Relaxed structures: Nb2C

In Nb2C, one C atom in 9 was replaced by O, Si or Ge. All runs used one cell of 27 atoms, in which the atoms and the lattice relaxed.

Nb2C (P-3m1), relaxed in BEEF-vdW (VASP):
{"group": "P-3m1", "cell": {"a": 3.134, "c": 4.988}, "sites": [["C", "1a", 0, 0, 0], ["Nb", "2d", "1/3", "2/3", 0.7493]]}

O substituting for C in Nb2C (P-3m1), 1 in 9, relaxed in r2SCAN (our DFT code):
{"group": "R-3m", "cell": {"a": 9.404, "c": 14.897}, "sites": [["C", "6c", 0, 0, 0.3332], ["C", "18f", 0, 0.3328, 0], ["Nb", "18h", 0.1072, 0.5536, 0.5821], ["Nb", "18h", 0.111, 0.5555, 0.9169], ["Nb", "18h", 0.111, 0.5555, 0.2503], ["O", "3a", 0, 0, 0]]}

O substituting for C in Nb2C (P-3m1), 1 in 9, relaxed in PBEsol (our DFT code):
{"group": "R-3m", "cell": {"a": 9.343, "c": 14.776}, "sites": [["C", "6c", 0, 0, 0.333], ["C", "18f", 0, 0.3333, 0], ["Nb", "18h", 0.1076, 0.5538, 0.5827], ["Nb", "18h", 0.1109, 0.5555, 0.9169], ["Nb", "18h", 0.1111, 0.2221, 0.5836], ["O", "3a", 0, 0, 0]]}

O substituting for C in Nb2C (P-3m1), 1 in 9, relaxed in BEEF-vdW (VASP):
{"group": "R-3m", "cell": {"a": 9.42, "c": 14.912}, "sites": [["C", "6c", 0, 0, 0.3332], ["C", "18f", 0, 0.333, 0], ["Nb", "18h", 0.1066, 0.5533, 0.582], ["Nb", "18h", 0.111, 0.5555, 0.917], ["Nb", "18h", 0.1111, 0.5555, 0.2503], ["O", "3a", 0, 0, 0]]}

O substituting for C in Nb2C (P-3m1), 1 in 9, relaxed in HSE06 (our DFT code):
{"group": "R-3m", "cell": {"a": 9.347, "c": 14.837}, "sites": [["C", "6c", 0, 0, 0.3332], ["C", "18f", 0, 0.333, 0], ["Nb", "18h", 0.1073, 0.5537, 0.5826], ["Nb", "18h", 0.1109, 0.5555, 0.9172], ["Nb", "18h", 0.1111, 0.5555, 0.2506], ["O", "3a", 0, 0, 0]]}

Si substituting for C in Nb2C (P-3m1), 1 in 9, relaxed in r2SCAN (our DFT code):
{"group": "R-3m", "cell": {"a": 9.52, "c": 15.007}, "sites": [["C", "6c", 0, 0, 0.3347], ["C", "18f", 0, 0.3358, 0], ["Nb", "18h", 0.0946, 0.5473, 0.5785], ["Nb", "18h", 0.1105, 0.5553, 0.2498], ["Nb", "18h", 0.1106, 0.2212, 0.2517], ["Si", "3a", 0, 0, 0]]}

Si substituting for C in Nb2C (P-3m1), 1 in 9, relaxed in PBEsol (our DFT code):
{"group": "R-3m", "cell": {"a": 9.452, "c": 14.885}, "sites": [["C", "6c", 0, 0, 0.3348], ["C", "18f", 0, 0.3355, 0], ["Nb", "18h", 0.0935, 0.5468, 0.5784], ["Nb", "18h", 0.1103, 0.5552, 0.25], ["Nb", "18h", 0.1105, 0.221, 0.2519], ["Si", "3a", 0, 0, 0]]}

Si substituting for C in Nb2C (P-3m1), 1 in 9, relaxed in BEEF-vdW (VASP):
{"group": "R-3m", "cell": {"a": 9.528, "c": 15.024}, "sites": [["C", "6c", 0, 0, 0.3348], ["C", "18f", 0, 0.3356, 0], ["Nb", "18h", 0.0941, 0.5471, 0.5785], ["Nb", "18h", 0.1104, 0.5552, 0.2499], ["Nb", "18h", 0.1105, 0.2211, 0.2517], ["Si", "3a", 0, 0, 0]]}

Si substituting for C in Nb2C (P-3m1), 1 in 9, relaxed in HSE06 (our DFT code):
{"group": "R-3m", "cell": {"a": 9.462, "c": 14.963}, "sites": [["C", "6c", 0, 0, 0.3346], ["C", "18f", 0, 0.3356, 0], ["Nb", "18h", 0.0946, 0.5473, 0.5789], ["Nb", "18h", 0.1107, 0.5553, 0.2502], ["Nb", "18h", 0.1107, 0.2214, 0.2519], ["Si", "3a", 0, 0, 0]]}

Ge substituting for C in Nb2C (P-3m1), 1 in 9, relaxed in r2SCAN (our DFT code):
{"group": "R-3m", "cell": {"a": 9.541, "c": 15.031}, "sites": [["C", "6c", 0, 0, 0.3349], ["C", "18f", 0, 0.3358, 0], ["Ge", "3a", 0, 0, 0], ["Nb", "18h", 0.0919, 0.5459, 0.5774], ["Nb", "18h", 0.1103, 0.5552, 0.25], ["Nb", "18h", 0.1105, 0.221, 0.252]]}

Ge substituting for C in Nb2C (P-3m1), 1 in 9, relaxed in PBEsol (our DFT code):
{"group": "R-3m", "cell": {"a": 9.473, "c": 14.907}, "sites": [["C", "6c", 0, 0, 0.335], ["C", "18f", 0, 0.3356, 0], ["Ge", "3a", 0, 0, 0], ["Nb", "18h", 0.0907, 0.5454, 0.5774], ["Nb", "18h", 0.1102, 0.5551, 0.2502], ["Nb", "18h", 0.1104, 0.2209, 0.2522]]}

Ge substituting for C in Nb2C (P-3m1), 1 in 9, relaxed in BEEF-vdW (VASP):
{"group": "R-3m", "cell": {"a": 9.552, "c": 15.05}, "sites": [["C", "6c", 0, 0, 0.335], ["C", "18f", 0, 0.3357, 0], ["Ge", "3a", 0, 0, 0], ["Nb", "18h", 0.091, 0.5455, 0.5773], ["Nb", "18h", 0.1102, 0.5551, 0.25], ["Nb", "18h", 0.1105, 0.2209, 0.2521]]}

Ge substituting for C in Nb2C (P-3m1), 1 in 9, relaxed in HSE06 (our DFT code):
{"group": "R-3m", "cell": {"a": 9.483, "c": 14.984}, "sites": [["C", "6c", 0, 0, 0.3348], ["C", "18f", 0, 0.3356, 0], ["Ge", "3a", 0, 0, 0], ["Nb", "18h", 0.0919, 0.546, 0.5779], ["Nb", "18h", 0.1105, 0.5552, 0.2503], ["Nb", "18h", 0.1106, 0.2213, 0.2522]]}
